Computed properties of ScCo3Al2 (P4/mmm)

This crystal was built from TiFe3Al2 (P4/mmm) by replacing Fe by Co, then replacing Ti by Zr, then replacing Zr by Sc.

Method
r2SCAN: meta-GGA DFT (our DFT code), gave the structure
PBEsol: plane-wave DFT (our DFT code), relaxed for itself
PBEsol+SOC: plane-wave DFT (VASP), at the r2SCAN geometry

Computing times, on virtual CPUs of a shared Intel Xeon server
Method | k-points | One run
r2SCAN (our DFT code) | 13×13×4 | 1.8 min on 1 CPU
PBEsol (our DFT code) | 13×13×4 | 69 s on 1 CPU
PBEsol+SOC (VASP) | 13×13×4 | not given
mBEEF (VASP) | 13×13×4 | not given
r2SCAN+rVV10 (our DFT code) | 13×13×4 | 62 s on 1 CPU
HSE06 (our DFT code) | 11×11×3 | 1.9 min on 2 CPUs
RPA@r2SCAN (VASP) | n/a | not given
PBEsol+DMFT (w2dynamics) | 18×18×6 | not given
One run is the wall time to compute the 6-atom cell from scratch, at fixed geometry with those k-points, plus any analysis of its bands, orbitals and charges, which differs between methods. The RPA's time for a cell covers about twenty starts of its program, on the primitive cell and several k-meshes, which count as one run. DMFT's k-points and times are for primitive cells, which can have fewer atoms, and one run covers its bands and all the iterations of its loop.

The properties listed below are for a state with no moment on Co. The density of states is a broadened average over interpolated bands, and can be 20% or more from the value at the Fermi level itself.

Structure
The crystal is tetragonal (P4/mmm). Its primitive cell in POSCAR format:
ScCo3Al2
1.0
2.9164 0 0
0 2.9164 0
0 0 8.7715
Al Sc Co
2 1 3
Direct
0 0 0.3403
0 0 0.6597
0 0 0
0.5 0.5 0.5
0.5 0.5 0.1853
0.5 0.5 0.8147

Properties
Property | Method and value
Formation energy (eV/atom) | r2SCAN gives −0.403, PBEsol gives −0.497
Volume per atom (Å³) | r2SCAN gives 12.43, PBEsol gives 12.32
Bulk modulus (GPa) | PBEsol gives 167
Density of states at E_F (states/eV per atom) | r2SCAN gives 0.40, PBEsol gives 0.49, PBEsol+SOC gives 0.52
Shear modulus (GPa) | PBEsol gives 94
Debye temperature from elasticity (K) | PBEsol gives 558

It has no band gap in r2SCAN, and the states at the Fermi level are mainly Co d. The machine-learned potential SevenNet-0 disagrees on the shear modulus, giving 65 GPa. Dynamical mean-field theory (PBEsol+DMFT in w2dynamics; U = 7.3 eV and J = 0.88 eV on Co d) describes the paramagnet at 600 K. Such results depend on U and J. The paramagnet is a Fermi liquid. It has a mass enhancement of 1.4 and no large unscreened d moment.

Stability
At 0 K, r2SCAN finds no imaginary vibration at the zone centre. The RPA's numerical error is about 5 meV per atom in a crystal with a clear gap and 15 in one without, or at times three times that, so it doesn't resolve smaller differences. Its formation energies count from magnetic elements whose own energies can be 0.1 to 0.2 eV per atom off. In RPA@r2SCAN (VASP), at the r2SCAN geometry, this crystal's formation energy from the elements is −0.411 eV/atom.